Computed properties of In3GaBP5 (R3m)

In3GaBP5 was built from In3GaBAs5 (R3m; itself made from InAs by substitution) by replacing As by P.

r2SCAN: meta-GGA DFT (VASP), gave the structure
HSE06: hybrid DFT (VASP), at the r2SCAN geometry
PBEsol: plane-wave DFT (VASP), relaxed for itself

Computing times, on virtual CPUs of a shared Intel Xeon server
Method | k-points | One run
r2SCAN (VASP) | 9×9×9 | 3.2 min on 8 CPUs
PBEsol (VASP) | 9×9×9 | 2.2 min on 4 CPUs
HSE06 (VASP) | 5×5×5 | 33 min on 16 CPUs
One run is the wall time to compute the 10-atom cell from scratch, at fixed geometry with those k-points, plus any analysis of its bands, orbitals and charges, which differs between methods.

A machine-learned potential finds that this structure, once disturbed, distorts and gains at least 70 meV per atom. The formation energy's elemental references include orthorhombic P. The density of states is a broadened average over interpolated bands, and can be 20% or more from the value at the Fermi level itself.

data_In3GaBP5
_symmetry_space_group_name_H-M 'R3m'
_symmetry_Int_Tables_number 160
_cell_length_a 3.936
_cell_length_b 3.936
_cell_length_c 48.795
_cell_angle_alpha 90
_cell_angle_beta 90
_cell_angle_gamma 120
loop_
_atom_site_label
_atom_site_fract_x
_atom_site_fract_y
_atom_site_fract_z
B1 0 0 0.445
Ga1 0 0 0.056
P1 0 0 0.0081
P2 0 0 0.6025
P3 0 0 0.1969
P4 0 0 0.7907
P5 0 0 0.4052
In1 0 0 0.6542
In2 0 0 0.2485
In3 0 0 0.8429

At 0 K, the machine-learned potential PET-OMat-S finds it unstable, with imaginary vibration in a supercell of 40 atoms (down to 112i cm⁻¹).

Property | Method and value
Band gap (eV) | r2SCAN gives 0.04, HSE06 gives 0.50, PBEsol gives 0.00
Formation energy (eV/atom) | r2SCAN gives −0.157, PBEsol gives −0.036
Volume per atom (Å³) | r2SCAN gives 21.82, PBEsol gives 21.51
Density of states at E_F (states/eV per atom) | PBEsol gives 0.03

The r2SCAN gap is so narrow that the bands may be crossed or inverted.